Trigonal YScAsSe from first principles

The starting structure is a calculated one from the Alexandria database (agm005197888).

How was it computed?
Structure relaxed by r2SCAN in our DFT code. Relaxed separately: PBEsol (our DFT code).

Computing times, on virtual CPUs of a shared AMD EPYC server
Method | k-points | One run
r2SCAN (our DFT code) | 12×12×12 | 81 s on 1 CPU
PBEsol (our DFT code) | 12×12×12 | 51 s on 1 CPU
LAK (VASP) | 12×12×12 | not given
TM (VASP) | 12×12×12 | not given
HSEsol (our DFT code) | 10×10×10 | 50 s on 8 CPUs
HSE06 (our DFT code) | 10×10×10 | 98 s on 8 CPUs
One run is the wall time to compute the 4-atom cell from scratch, at fixed geometry with those k-points, plus any analysis of its bands, orbitals and charges, which differs between methods.

The plasma energy is the unscreened one, from the bands' slopes on the Fermi surface, which was sampled on a fine grid of its own, and not on the k-mesh. It is not the plasmon's energy, which is shifted by transitions between bands. Among metals that have been measured, Drude fits to optical data mostly come within 10% of such values for simple and noble metals. They are up to about 40% lower for transition metals and their compounds, and lower still for strongly correlated ones. The mean over directions is a root mean square, and can be far from the value in any one direction: here the values in the basal plane and along c differ by a factor of up to 2.4. The resistivity is only the part that phonons cause in a perfect, ordered crystal, by the Boltzmann equation with harmonic phonons and no thermal expansion. In tests, half of 74 compounds measured 1.1 to 2 times r2SCAN's value, or 1.2 to 2.1 times PBEsol's, in part from their defects. A quarter measured more, carbides often several times as much, and a few about a third less than was computed. The mean over directions is the inverse of the mean conductivity, and is near a polycrystal's value.

Where are the atoms?
{"space_group": "R3m (No. 160, hexagonal axes)", "abc_angstrom": [3.916, 3.916, 20.5], "angles": [90, 90, 120], "sites": [["Sc", "3a", 0, 0, 0.18], ["As", "3a", 0, 0, 0.5824], ["Se", "3a", 0, 0, 0.7615], ["Y", "3a", 0, 0, 0.9998]]}

What does the calculation predict?
Formation energy (eV/atom): r2SCAN gives −1.813, PBEsol gives −1.626
Volume per atom (Å³): r2SCAN gives 22.69, PBEsol gives 21.85
Resistivity from phonons at 300 K (mean over directions), in μΩ cm: r2SCAN gives 49.7, PBEsol gives 39.6
Drude plasma energy (mean over directions), in eV: r2SCAN gives 3.11, PBEsol gives 3.22

It has no band gap in r2SCAN, and the states at the Fermi level are mainly Y d and Sc d. It has none in HSEsol or HSE06 either.

What is known of its stability?
At 0 K, r2SCAN finds no imaginary vibration in a supercell of 256 atoms.